Relaxed structures: Al4P3As

In Al4P3As, one P atom in 12 (site 2 of 3) was replaced by Ge or Sn. All runs used one cell of 32 atoms, in which the atoms and the lattice relaxed.

Ge substituting for P (site 2 of 3) in Al4P3As (R3m), 1 in 12, spin-polarized, relaxed in r2SCAN (VASP):
{"group": "R3m", "cell": {"a": 7.817, "c": 38.596}, "sites": [["Al", "3a", 0, 0, 0.2528], ["Al", "3a", 0, 0, 0.5015], ["Al", "3a", 0, 0, 0.747], ["Al", "3a", 0, 0, 0.9993], ["Al", "9b", 0.0002, 0.5001, 0.2509], ["Al", "9b", 0.0072, 0.5036, 0.5004], ["Al", "9b", 0.1669, 0.3338, 0.0812], ["Al", "9b", 0.1673, 0.3345, 0.3329], ["As", "3a", 0, 0, 0.4377], ["As", "9b", 0.002, 0.501, 0.437], ["Ge", "3a", 0, 0, 0.1901], ["P", "3a", 0, 0, 0.6863], ["P", "3a", 0, 0, 0.9376], ["P", "9b", 0.0009, 0.5005, 0.1888], ["P", "9b", 0.1667, 0.3334, 0.0197], ["P", "9b", 0.1679, 0.3358, 0.2717]]}

Ge substituting for P (site 2 of 3) in Al4P3As (R3m), 1 in 12, spin-polarized, relaxed in PBE (VASP):
{"group": "R3m", "cell": {"a": 7.873, "c": 38.878}, "sites": [["Al", "3a", 0, 0, 0.0007], ["Al", "3a", 0, 0, 0.2533], ["Al", "3a", 0, 0, 0.4983], ["Al", "3a", 0, 0, 0.7472], ["Al", "9b", 0.0006, 0.5003, 0.2524], ["Al", "9b", 0.0012, 0.5006, 0.0005], ["Al", "9b", 0.1668, 0.3335, 0.0824], ["Al", "9b", 0.1703, 0.3407, 0.8327], ["As", "3a", 0, 0, 0.5622], ["As", "9b", 0.1678, 0.3355, 0.8962], ["Ge", "3a", 0, 0, 0.81], ["P", "3a", 0, 0, 0.0624], ["P", "3a", 0, 0, 0.3139], ["P", "9b", 0.0001, 0.5001, 0.3138], ["P", "9b", 0.0024, 0.5012, 0.0616], ["P", "9b", 0.167, 0.334, 0.1444]]}
